Computed properties of Rb6GaAlO6 (Cm)

The starting structure is that of K3AlO3 (C2/m), with half of the Al replaced by Ga and K replaced by Rb in one ordered arrangement.

We optimised the atoms and lattice with plane-wave PBE in VASP, keeping the symmetry. We then ran the hybrid HSE06@PBE (GPAW) on the result. For comparison we relaxed it with the machine-learned potential MACE-MPA-0.

Computing times, on virtual CPUs of a shared server
Method | k-points | One run
PBE (VASP) | 4×4×4 | not given
HSE06@PBE (GPAW) | 2×2×2 | 3.5 min on 4 CPUs
MACE-MPA-0 | n/a | under 1 s on 1 CPU
One run is the wall time to compute the 14-atom cell from scratch, at fixed geometry with those k-points, plus any analysis of its bands, orbitals and charges, which differs between methods.

data_Rb6GaAlO6
_symmetry_space_group_name_H-M 'Cm'
_symmetry_Int_Tables_number 8
_cell_length_a 7.395
_cell_length_b 11.684
_cell_length_c 6.927
_cell_angle_alpha 90
_cell_angle_beta 103.85
_cell_angle_gamma 90
loop_
_atom_site_label
_atom_site_fract_x
_atom_site_fract_y
_atom_site_fract_z
O1 0.2794 0.1314 0.2665
O2 0.2247 0.3743 0.7377
O3 0.0921 0 0.8545
O4 0.8904 0 0.1259
Al1 0.8405 0 0.8507
Ga1 0.1592 0 0.1474
Rb1 0.6303 0 0.3472
Rb2 0.3729 0 0.6558
Rb3 0.002 0.1988 0.5044
Rb4 0.0012 0.2629 0.0007

Al has 4 O at 1.78 to 1.85 Å; Ga has 4 O at 1.86 to 1.97 Å.

Band gap (eV): PBE gives 2.44, HSE06@PBE gives 3.98
Formation energy (eV/atom): PBE gives −1.726, MACE-MPA-0 gives −1.839
Volume per atom (Å³): PBE gives 20.75, MACE-MPA-0 gives 20.71
Bulk modulus (GPa): MACE-MPA-0 gives 32
Harmonic-mean electron mass (m_e): PBE gives 0.375

In PBE the gap is direct; the valence edge is mainly O p.

At 0 K, MACE-MPA-0 finds no imaginary vibration at the zone centre.